Relaxed structures: Cu2GaAlO4

One point defect at a time was put into Cu2GaAlO4: Ga vacancy; O interstitial. The perfect cell has 32 atoms. Its lattice was held, and the atoms relaxed.

A neutral Ga vacancy in Cu2GaAlO4 (P2/m), 32-atom cell, spin-polarized, relaxed in PBE (Quantum ESPRESSO):
{"group": "C2/m", "cell": {"a": 10.239, "b": 11.786, "c": 6.678, "beta": 120.76}, "sites": [["Al", "8j", 0.2463, 0.3772, 0.4987], ["Cu", "2a", 0, 0, 0], ["Cu", "2b", 0, 0.5, 0], ["Cu", "4g", 0, 0.2497, 0], ["Cu", "8j", 0.2413, 0.1315, 0.9974], ["Ga", "2c", 0, 0, 0.5], ["Ga", "4h", 0, 0.261, 0.5], ["O", "4i", 0.1114, 0, 0.3233], ["O", "4i", 0.1275, 0.5, 0.3118], ["O", "8j", 0.1112, 0.2517, 0.324], ["O", "8j", 0.1442, 0.1261, 0.6737], ["O", "8j", 0.1615, 0.3672, 0.6875]]}

A neutral O interstitial in Cu2GaAlO4 (P2/m), 32-atom cell, spin-polarized, relaxed in PBE (Quantum ESPRESSO):
33
Lattice="3.4155 0 5.7388 -5.1196 5.8931 -0.0001 -5.1196 -5.8931 -0.0001" pbc="T T T"
Cu -5.108 -5.89 0.016
Cu -5.037 -3.055 0.048
Cu -7.907 -1.434 0.012
Cu -5.037 0.186 0.048
Cu -5.108 3.022 0.016
Cu -2.564 -1.434 0.08
Cu -2.622 1.465 0.073
Cu -7.742 1.56 0.073
O -6.024 -1.434 0.279
O -5.004 -3.032 1.934
O -2.631 -1.434 1.949
O 0.027 0.033 1.907
O -5.004 0.164 1.934
O -7.757 1.497 1.935
O -2.637 1.527 1.935
O -5.092 2.991 1.907
O -2.782 4.459 1.937
Ga -6.002 -1.434 2.603
Ga -0.872 -1.434 2.91
Al 1.672 0.034 2.945
Ga -5.994 1.509 2.926
Ga -0.874 1.515 2.926
Al -3.448 2.991 2.945
Al -3.427 -2.916 2.962
Al -3.427 0.048 2.962
O -4.308 -1.434 3.842
O -1.758 -2.943 3.901
O -6.889 0.008 3.874
O -1.758 0.074 3.901
O -1.77 3.016 3.874
O 0.853 -1.434 3.953
O -4.22 1.538 3.953
O 0.899 1.487 3.953
